Crystal record: Sb4MnSe8 (R-3m)

This crystal was derived from Ti4MnSe8 (R-3m) by replacing Ti by Sb.

The geometry is from PBEsol (Quantum ESPRESSO, 40 Ry cutoff) under symmetry constraints. Values from the machine-learned potential PET-OMat-S and r2SCAN (VASP) follow a separate relaxation.

Computing times, on virtual CPUs of a shared AMD EPYC server
Method | k-points | One run
PBEsol (Quantum ESPRESSO) | 6×6×6 | 4.4 min on 16 CPUs
r2SCAN (VASP) | 6×6×6 | not given
TASK (VASP) | 6×6×6 | not given
HSEsol (VASP) | 3×3×3 | not given
HSE06 (VASP) | 3×3×3 | not given
PET-OMat-S | n/a | under 1 s on 1 CPU
PBEsol+DMFT (w2dynamics) | 6×6×6 | not given
One run is the wall time to compute the 13-atom cell from scratch, at fixed geometry with those k-points, plus any analysis of its bands, orbitals and charges, which differs between methods. DMFT's k-points and times are for primitive cells, which can have fewer atoms, and one run covers its bands and all the iterations of its loop.

The formation energy's elemental references include antiferromagnetic fcc Mn. The density of states is a broadened average over interpolated bands, and can be 20% or more from the value at the Fermi level itself. The spins were started parallel, and another order may lie lower.

Property | PBEsol | PET-OMat-S | r2SCAN
Formation energy (eV/atom) | −0.212 | −0.223 | −0.303
Spin moment per atom (μB) | 0.30 | n/a | 0.32
Volume per atom (Å³) | 24.91 | 26.55 | 26.35
Bulk modulus (GPa) | n/a | 37 | n/a
Density of states within 0.4 eV of E_F (states/eV per atom) | 0.39 | n/a | 0.39

It has no band gap in PBEsol. Dynamical mean-field theory (PBEsol+DMFT in w2dynamics; U = 6 eV and J = 0.76 eV on Mn d; a static U of 2 eV on Sb p and 3 eV on Se p) describes the paramagnet at 600 K. Such results depend on U and J, and some true Mott insulators stay metals. The paramagnet is a metal whose carriers scatter off the localised d electrons of Mn, so no mass enhancement is given. It has unscreened d moments of up to 4.1 μB.

At 0 K, PET-OMat-S finds no imaginary vibration at the zone centre.

The crystal is trigonal (R-3m). Its primitive cell in POSCAR format:
Sb4MnSe8
1.0
3.8905 2.2462 6.175
-3.8905 2.2462 6.175
0 -4.4923 6.175
Sb Mn Se
4 1 8
Direct
0.5 0.5 0.5
0 0 0.5
0.5 0 0
0 0.5 0
0 0 0
0.2575 0.2575 0.2575
0.7425 0.7425 0.7425
0.7635 0.2516 0.7635
0.2365 0.7484 0.2365
0.7635 0.7635 0.2516
0.2365 0.2365 0.7484
0.2516 0.7635 0.7635
0.7484 0.2365 0.2365